Crystal record: Cs2Rb2TeHI (Imm2)

Cs2Rb2TeHI was modelled from Cs4TeHI (I4mm) by replacing 50% of the Cs by Rb in an ordered pattern.

How was it computed?
HSE06: hybrid DFT (our DFT code), gave the structure
r2SCAN: meta-GGA DFT (our DFT code), relaxed for itself
PET-MAD-S 1.6+D3(BJ): machine-learned potential, relaxed for itself

Computing times, on virtual CPUs of a shared AMD EPYC server
Method | k-points | One run
HSE06 (our DFT code) | 5×5×5 | 71 s on 4 CPUs
r2SCAN (our DFT code) | 5×5×5 | 82 s on 1 CPU
r2SCAN+D3(BJ) (GPAW) | 5×5×5 | not given
rMGGAC (VASP) | 5×5×5 | not given
DD-PBE0 (VASP) | 3×3×3 | not given
PET-MAD-S 1.6+D3(BJ) | n/a | under 1 s on 1 CPU
One run is the wall time to compute the 7-atom cell from scratch, at fixed geometry with those k-points, plus any analysis of its bands, orbitals and charges, which differs between methods. One run of DD-PBE0 (VASP) leaves out the run for its permittivity.

Spin-orbit coupling is left out of the properties listed below, though the crystal holds I and Te. The formation energy's elemental references include the I2 molecule.

What does the calculation predict?
Band gap (eV): HSE06 gives 2.78, r2SCAN gives 2.47
Formation energy (eV/atom): HSE06 gives −1.016, r2SCAN gives −1.128, PET-MAD-S 1.6+D3(BJ) gives −1.152
Volume per atom (Å³): HSE06 gives 45.26, r2SCAN gives 44.74, PET-MAD-S 1.6+D3(BJ) gives 42.79
Bulk modulus (GPa): PET-MAD-S 1.6+D3(BJ) gives 12

In HSE06 the gap is direct. The hybrid DD-PBE0 in the program VASP disagrees on the band gap, giving 3.83 eV. PBEsol+D3(BJ) in the program GPAW disagrees on the volume per atom, giving 39.40 Å³.

What is known of its stability?
At 0 K, HSE06 finds no imaginary vibration at the zone centre. Its HSE06 energy of mixing from Cs4TeHI and Rb4TeHI in the I4mm structure is +7 meV/atom.

Where are the atoms?
The crystal is orthorhombic (Imm2). Its primitive cell in extended XYZ format, in Å:
7
Lattice="0 -5.6682 0 -5.7134 0 0 2.8567 -2.8341 -9.7825" pbc="T T T"
H -2.857 -2.834 -5.875
Te 0 -5.668 -9.092
I 0 -5.668 -3.789
Cs 0 -5.668 -0.001
Cs 0 -2.834 -6.58
Rb -2.857 -2.834 -2.955
Rb -2.857 -5.668 -6.577